Crystal record: NaCu4Se3S (P3m1)

NaCu4Se3S was built from NaCu4S4 (P-3m1) by replacing 75% of the S by Se in an ordered pattern.

We optimised the atoms and lattice with plane-wave r2SCAN in VASP, keeping the symmetry. For comparison we relaxed it with PBEsol (VASP) and the machine-learned potential PET-OMat-S.

Computing times, on virtual CPUs of a shared Intel Xeon server
Method | k-points | One run
r2SCAN (VASP) | 10×10×3 | not given
r2SCAN (GPAW) | 10×10×3 | 7.8 min on 8 CPUs
PBEsol (VASP) | 10×10×3 | not given
PET-OMat-S | n/a | under 1 s on 1 CPU
One run is the wall time to compute the 9-atom cell from scratch, at fixed geometry with those k-points, plus any analysis of its bands, orbitals and charges, which differs between methods.

The formation energy's elemental references include the S8 molecule. The density of states is a broadened average over interpolated bands, and can be 20% or more from the value at the Fermi level itself.

The crystal is trigonal (P3m1). Its primitive cell in POSCAR format:
NaCu4Se3S
1.0
3.9506 0 0
-1.9753 3.4213 0
0 0 12.4699
Na S Se Cu
1 1 3 4
Direct
0 0 0.5009
0 0 0.906
0 0 0.0877
0.6667 0.3333 0.6565
0.3333 0.6667 0.3449
0.6667 0.3333 0.8557
0.3333 0.6667 0.1493
0.3333 0.6667 0.6952
0.6667 0.3333 0.3037

Property | Method and value
Formation energy (eV/atom) | r2SCAN gives −0.397, PBEsol gives −0.303, PET-OMat-S gives −0.293
Volume per atom (Å³) | r2SCAN gives 18.73, PBEsol gives 18.20, PET-OMat-S gives 19.07
Density of states within 0.4 eV of E_F (states/eV per atom) | r2SCAN gives 0.28, PBEsol gives 0.30

It has no band gap in r2SCAN, and the states at the Fermi level are mainly Cu d and Se p.

At 0 K, PET-OMat-S finds a vibration that is very soft or unstable.